Relaxed structures: MgTe

In MgTe, one Te atom in 24 was replaced by P or As. All runs used one cell of 48 atoms, in which the atoms and the lattice relaxed.

P substituting for Te in MgTe (P63/mmc), 1 in 24, relaxed in r2SCAN:
{"group": "R32", "cell": {"a": 14.51, "c": 20.549}, "sites": [["Mg", "18f", 0.0001, 0.335, 0.2503], ["Mg", "18f", 0.0003, 0.8528, 0.0768], ["Mg", "18f", 0.001, 0.8321, 0.7513], ["Mg", "18f", 0.0017, 0.8314, 0.5831], ["P", "3a", 0, 0, 0], ["Te", "6c", 0, 0, 0.3336], ["Te", "9d", 0, 0.5002, 0], ["Te", "9e", 0, 0.1667, 0.5], ["Te", "9e", 0, 0.6652, 0.5], ["Te", "18f", 0.0004, 0.1668, 0.167], ["Te", "18f", 0.0021, 0.5005, 0.666]]}

P substituting for Te in MgTe (P63/mmc), 1 in 24, relaxed in PBEsol:
{"group": "R32", "cell": {"a": 14.402, "c": 20.4}, "sites": [["Mg", "18f", 0, 0.335, 0.7497], ["Mg", "18f", 0.0002, 0.852, 0.0773], ["Mg", "18f", 0.0009, 0.8327, 0.7508], ["Mg", "18f", 0.0015, 0.831, 0.5829], ["P", "3a", 0, 0, 0], ["Te", "6c", 0, 0, 0.334], ["Te", "9d", 0, 0.5001, 0], ["Te", "9e", 0, 0.1666, 0.5], ["Te", "9e", 0, 0.6642, 0.5], ["Te", "18f", 0.0006, 0.1672, 0.1675], ["Te", "18f", 0.0021, 0.5007, 0.6661]]}

P substituting for Te in MgTe (P63/mmc), 1 in 24, relaxed in r2SCAN+rVV10:
{"group": "R32", "cell": {"a": 14.447, "c": 20.475}, "sites": [["Mg", "18f", 0.0001, 0.3349, 0.7503], ["Mg", "18f", 0.0003, 0.8523, 0.577], ["Mg", "18f", 0.001, 0.8323, 0.2511], ["Mg", "18f", 0.0016, 0.8313, 0.0831], ["P", "3b", 0, 0, 0.5], ["Te", "6c", 0, 0, 0.1663], ["Te", "9d", 0, 0.1667, 0], ["Te", "9d", 0, 0.6649, 0], ["Te", "9e", 0, 0.5002, 0.5], ["Te", "18f", 0.0005, 0.167, 0.6671], ["Te", "18f", 0.002, 0.5006, 0.1661]]}

As substituting for Te in MgTe (P63/mmc), 1 in 24, relaxed in r2SCAN:
{"group": "R32", "cell": {"a": 14.525, "c": 20.562}, "sites": [["As", "3b", 0, 0, 0.5], ["Mg", "18f", 0.0001, 0.3346, 0.7504], ["Mg", "18f", 0.0002, 0.8479, 0.5785], ["Mg", "18f", 0.0008, 0.8324, 0.2511], ["Mg", "18f", 0.0012, 0.8315, 0.083], ["Te", "6c", 0, 0, 0.1664], ["Te", "9d", 0, 0.1667, 0], ["Te", "9d", 0, 0.6651, 0], ["Te", "9e", 0, 0.5003, 0.5], ["Te", "18f", 0.0004, 0.1672, 0.6672], ["Te", "18f", 0.0011, 0.5, 0.1662]]}

As substituting for Te in MgTe (P63/mmc), 1 in 24, relaxed in PBEsol:
{"group": "R32", "cell": {"a": 14.419, "c": 20.414}, "sites": [["As", "3a", 0, 0, 0], ["Mg", "18f", 0, 0.847, 0.0789], ["Mg", "18f", 0.0001, 0.3346, 0.7496], ["Mg", "18f", 0.0007, 0.8329, 0.7507], ["Mg", "18f", 0.001, 0.8313, 0.5829], ["Te", "6c", 0, 0, 0.3339], ["Te", "9d", 0, 0.5002, 0], ["Te", "9e", 0, 0.1667, 0.5], ["Te", "9e", 0, 0.6643, 0.5], ["Te", "18f", 0.0005, 0.1674, 0.1676], ["Te", "18f", 0.0011, 0.5002, 0.6663]]}

As substituting for Te in MgTe (P63/mmc), 1 in 24, relaxed in r2SCAN+rVV10:
{"group": "R32", "cell": {"a": 14.462, "c": 20.489}, "sites": [["As", "3a", 0, 0, 0], ["Mg", "18f", 0, 0.3345, 0.2503], ["Mg", "18f", 0.0001, 0.8475, 0.0787], ["Mg", "18f", 0.0007, 0.8326, 0.751], ["Mg", "18f", 0.0011, 0.8315, 0.583], ["Te", "6c", 0, 0, 0.3337], ["Te", "9d", 0, 0.5003, 0], ["Te", "9e", 0, 0.1666, 0.5], ["Te", "9e", 0, 0.6648, 0.5], ["Te", "18f", 0.0004, 0.1672, 0.1673], ["Te", "18f", 0.0011, 0.5001, 0.6663]]}
